Relaxed structures: Ta2CS2

In Ta2CS2, one S atom in 14 was replaced by P, I or Bi. All runs used one cell of 35 atoms, in which the atoms and the lattice relaxed.

Ta2CS2 (R-3m), relaxed in PBE+D3(BJ) (VASP):
{"group": "R-3m", "cell": {"a": 3.258, "c": 25.152}, "sites": [["C", "3a", 0, 0, 0], ["S", "6c", 0, 0, 0.2218], ["Ta", "6c", 0, 0, 0.3805]]}

P substituting for S in Ta2CS2 (R-3m), 1 in 14, relaxed in PBE+D3(BJ) (VASP):
{"group": "R3", "cell": {"a": 8.614, "c": 25.075}, "sites": [["C", "3a", 0, 0, 0.8572], ["C", "9b", 0.0466, 0.2379, 0.5238], ["C", "9b", 0.1425, 0.7141, 0.8572], ["P", "3a", 0, 0, 0.075], ["S", "3a", 0, 0, 0.6357], ["S", "9b", 0.0474, 0.238, 0.3025], ["S", "9b", 0.0493, 0.2386, 0.7454], ["S", "9b", 0.1423, 0.7142, 0.0787], ["S", "9b", 0.1437, 0.7148, 0.636], ["Ta", "3a", 0, 0, 0.2382], ["Ta", "3a", 0, 0, 0.4767], ["Ta", "9b", 0.0463, 0.2341, 0.1429], ["Ta", "9b", 0.0483, 0.2382, 0.9046], ["Ta", "9b", 0.1427, 0.7147, 0.2381], ["Ta", "9b", 0.1439, 0.7164, 0.4766]]}

I substituting for S in Ta2CS2 (R-3m), 1 in 14, relaxed in PBE+D3(BJ) (VASP):
{"group": "R3", "cell": {"a": 8.657, "c": 25.804}, "sites": [["C", "3a", 0, 0, 0.8578], ["C", "9b", 0.0485, 0.2386, 0.5247], ["C", "9b", 0.1438, 0.7139, 0.8569], ["I", "3a", 0, 0, 0.0665], ["S", "3a", 0, 0, 0.633], ["S", "9b", 0.0447, 0.2348, 0.7491], ["S", "9b", 0.0479, 0.2378, 0.2993], ["S", "9b", 0.141, 0.7144, 0.6323], ["S", "9b", 0.1435, 0.7118, 0.0824], ["Ta", "3a", 0, 0, 0.2358], ["Ta", "3a", 0, 0, 0.4786], ["Ta", "9b", 0.048, 0.2385, 0.9035], ["Ta", "9b", 0.0502, 0.249, 0.146], ["Ta", "9b", 0.1419, 0.7125, 0.4786], ["Ta", "9b", 0.1429, 0.7125, 0.2367]]}

Bi substituting for S in Ta2CS2 (R-3m), 1 in 14, relaxed in PBE+D3(BJ) (VASP):
{"group": "R3", "cell": {"a": 8.616, "c": 26.007}, "sites": [["Bi", "3a", 0, 0, 0.9409], ["C", "3a", 0, 0, 0.1423], ["C", "9b", 0.0464, 0.8088, 0.8093], ["C", "9b", 0.142, 0.4294, 0.1423], ["S", "3a", 0, 0, 0.3672], ["S", "9b", 0.0483, 0.8074, 0.584], ["S", "9b", 0.0491, 0.8087, 0.0345], ["S", "9b", 0.1427, 0.4282, 0.3675], ["S", "9b", 0.1446, 0.4254, 0.9173], ["Ta", "3a", 0, 0, 0.5219], ["Ta", "3a", 0, 0, 0.7626], ["Ta", "9b", 0.0454, 0.8096, 0.4301], ["Ta", "9b", 0.0519, 0.812, 0.1877], ["Ta", "9b", 0.1391, 0.426, 0.5192], ["Ta", "9b", 0.1446, 0.4283, 0.7632]]}
